Magnetic moments of CaLaCoO4 (P212121)

The starting structure is that of BaLaAlO4 (P212121), with Al replaced by Co, and Ba replaced by Ca.

VASP relaxed the atoms and the lattice in PBE+U, with PBE PAW potentials (O, Ca_pv, Co, La), a 520 eV cutoff, Gaussian smearing of 0.05 eV, U = 3.32 eV on Co d and 4×3×2 k-points along the computed cell's own vectors. r2SCAN was run once at that geometry, with no U, from the same starting spins. The spins are collinear and spin–orbit coupling is left out, so no moment has an orbital part. An atom's moment is the part within a sphere round it, so the atoms' moments needn't add up to the cell's. In a test, such moments on V to Ni lay typically 0.2 to 0.4 μB from measured ordered moments. In a test, a search of spin orders like the one below ended with antiparallel spins for three in four known antiferromagnets, and with parallel ones for seven in eight ferromagnets.

Computing times, on virtual CPUs of a shared server
Method | k-points | Work | Runs | Total CPU time
PBE+U (VASP) | 4×3×2 | 1 cell of 28 atoms, relaxed | 30 | 35 h
r2SCAN (VASP) | 4×3×2 | 1 cell of 28 atoms, fixed geometry | 1 | 92 min
A total includes any relaxation, mostly from another method's geometry, and further runs for band edges, spin states, other properties or references, whose cells and meshes can differ.

The atoms moved far, or the cell changed much in shape, as it relaxed. So its bonds may not be those of the starting structure. The PBE+U formation energy is against the pure elements, each relaxed by the same method but with no U on Co. It includes the fitted corrections of Wang et al. (2021) that the Materials Project uses: −0.687 eV for each O and −1.638 eV for each Co. In a test on known compounds, such values lay typically 0.05 eV per atom from measured enthalpies, and over 0.18 in one case of ten. It doesn't show whether the crystal is stable against other compounds.

The crystal is orthorhombic (P212121). Its 28-atom cell in JSON:
{"lattice_angstrom": [[5.6832, 0.0, 0.0], [0.0, 6.9017, 0.0], [0.0, 0.0, 10.6671]], "species": ["O", "O", "O", "O", "O", "O", "O", "O", "O", "O", "O", "O", "O", "O", "O", "O", "Ca", "Ca", "Ca", "Ca", "Co", "Co", "Co", "Co", "La", "La", "La", "La"], "fractional": [[0.7772, 0.5809, 0.7563], [0.2772, 0.9191, 0.2437], [0.2228, 0.0809, 0.7437], [0.7228, 0.4191, 0.2563], [0.2599, 0.6264, 0.9799], [0.7599, 0.8736, 0.0201], [0.7401, 0.1264, 0.5201], [0.2401, 0.3736, 0.4799], [0.2452, 0.5845, 0.7386], [0.7452, 0.9155, 0.2614], [0.7548, 0.0845, 0.7614], [0.2548, 0.4155, 0.2386], [0.6299, 0.5788, 0.4889], [0.1299, 0.9212, 0.5111], [0.3701, 0.0788, 0.0111], [0.8701, 0.4212, 0.9889], [0.9955, 0.1163, 0.9314], [0.5045, 0.8837, 0.4314], [0.4955, 0.3837, 0.0686], [0.0045, 0.6163, 0.5686], [0.0273, 0.5534, 0.8653], [0.5273, 0.9466, 0.1347], [0.9727, 0.0534, 0.6347], [0.4727, 0.4466, 0.3653], [0.5064, 0.3342, 0.6625], [0.4936, 0.8342, 0.8375], [0.9936, 0.6658, 0.1625], [0.0064, 0.1658, 0.3375]]}

Spin moments in μB, in the same order of atoms:
PBE+U: 0.03 0.03 0.03 0.03 0.01 0.01 0.01 0.01 0.02 0.02 0.02 0.02 0.03 0.03 0.03 0.03 0.02 0.02 0.02 0.02 1.85 1.85 1.85 1.85 0.01 0.01 0.01 0.01
r2SCAN: 0.05 0.05 0.05 0.05 0.03 0.03 0.03 0.03 0.04 0.04 0.04 0.04 0.06 0.06 0.06 0.06 0.02 0.02 0.02 0.02 1.76 1.76 1.76 1.76 0.01 0.01 0.01 0.01

Net spin moment of the 28-atom cell: PBE+U gives 8.00 μB, r2SCAN gives 8.00 μB
Formation energy: PBE+U gives −2.794 eV/atom
Volume: PBE+U gives 14.94 Å³ per atom

In PBE+U the state given has parallel spins, and a gap at the computed k-points. Its spins started with sizes of 0.6 μB on Co. The crystal was first relaxed from a start with parallel spins, and two other patterns of signs were then tried at that geometry. The first state is the one given. The nearest other had antiparallel spins that cancel, and lay within 1 meV per atom of Co of it, above or below. So small a difference leaves the true order open. The same was done from high starting moments on Co, which ended 2 meV per atom higher, with up to 3.0 μB on Co. The relaxation kept the symmetry of the atoms and their starting spins. Any distortions of under 0.02 Å were then averaged out.